Relaxed structures: Mg3Y

One point defect at a time was put into Mg3Y: Mg vacancy; Y-on-Mg antisite; Y vacancy. The perfect cell has 32 atoms. Its lattice was held, and the atoms relaxed.

Mg3Y (Pm-3m), relaxed in r2SCAN (VASP):
{"group": "Pm-3m", "cell": {"a": 4.66}, "sites": [["Mg", "3c", 0, 0.5, 0.5], ["Y", "1a", 0, 0, 0]]}

A neutral Mg vacancy in Mg3Y (Pm-3m), 32-atom cell, relaxed in r2SCAN (VASP):
{"group": "P4/mmm", "cell": {"a": 9.32, "c": 9.32}, "sites": [["Mg", "1b", 0, 0, 0.5], ["Mg", "1c", 0.5, 0.5, 0], ["Mg", "1d", 0.5, 0.5, 0.5], ["Mg", "2e", 0, 0.5, 0.5], ["Mg", "2f", 0, 0.5, 0], ["Mg", "8s", 0, 0.2536, 0.2579], ["Mg", "8t", 0.2508, 0.5, 0.2452], ["Y", "4j", 0.2386, 0.2386, 0], ["Y", "4k", 0.2523, 0.2523, 0.5]]}

A neutral Mg vacancy in Mg3Y (Pm-3m), 32-atom cell, relaxed in PBEsol (VASP):
{"group": "P4/mmm", "cell": {"a": 9.255, "c": 9.255}, "sites": [["Mg", "1b", 0, 0, 0.5], ["Mg", "1c", 0.5, 0.5, 0], ["Mg", "1d", 0.5, 0.5, 0.5], ["Mg", "2e", 0, 0.5, 0.5], ["Mg", "2f", 0, 0.5, 0], ["Mg", "8s", 0, 0.2517, 0.2584], ["Mg", "8t", 0.2502, 0.5, 0.2444], ["Y", "4j", 0.2372, 0.2372, 0], ["Y", "4k", 0.2531, 0.2531, 0.5]]}

A neutral Y-on-Mg antisite in Mg3Y (Pm-3m), 32-atom cell, relaxed in r2SCAN (VASP):
{"group": "P4/mmm", "cell": {"a": 9.32, "c": 9.32}, "sites": [["Mg", "1b", 0, 0, 0.5], ["Mg", "1c", 0.5, 0.5, 0], ["Mg", "1d", 0.5, 0.5, 0.5], ["Mg", "2e", 0, 0.5, 0.5], ["Mg", "2f", 0, 0.5, 0], ["Mg", "8s", 0, 0.2576, 0.2511], ["Mg", "8t", 0.2521, 0.5, 0.2523], ["Y", "1a", 0, 0, 0], ["Y", "4j", 0.252, 0.252, 0], ["Y", "4k", 0.248, 0.248, 0.5]]}

A neutral Y-on-Mg antisite in Mg3Y (Pm-3m), 32-atom cell, relaxed in PBEsol (VASP):
{"group": "P4/mmm", "cell": {"a": 9.255, "c": 9.255}, "sites": [["Mg", "1b", 0, 0, 0.5], ["Mg", "1c", 0.5, 0.5, 0], ["Mg", "1d", 0.5, 0.5, 0.5], ["Mg", "2e", 0, 0.5, 0.5], ["Mg", "2f", 0, 0.5, 0], ["Mg", "8s", 0, 0.2562, 0.2514], ["Mg", "8t", 0.2517, 0.5, 0.2517], ["Y", "1a", 0, 0, 0], ["Y", "4j", 0.251, 0.251, 0], ["Y", "4k", 0.2482, 0.2482, 0.5]]}

A neutral Y vacancy in Mg3Y (Pm-3m), 32-atom cell, relaxed in r2SCAN (VASP):
{"group": "Pm-3m", "cell": {"a": 9.32}, "sites": [["Mg", "12i", 0, 0.2442, 0.2442], ["Mg", "12j", 0.248, 0.248, 0.5], ["Y", "1b", 0.5, 0.5, 0.5], ["Y", "3c", 0, 0.5, 0.5], ["Y", "3d", 0, 0, 0.5]]}

A neutral Y vacancy in Mg3Y (Pm-3m), 32-atom cell, relaxed in PBEsol (VASP):
{"group": "Pm-3m", "cell": {"a": 9.255}, "sites": [["Mg", "12i", 0, 0.2447, 0.2447], ["Mg", "12j", 0.2483, 0.2483, 0.5], ["Y", "1b", 0.5, 0.5, 0.5], ["Y", "3c", 0, 0.5, 0.5], ["Y", "3d", 0, 0, 0.5]]}
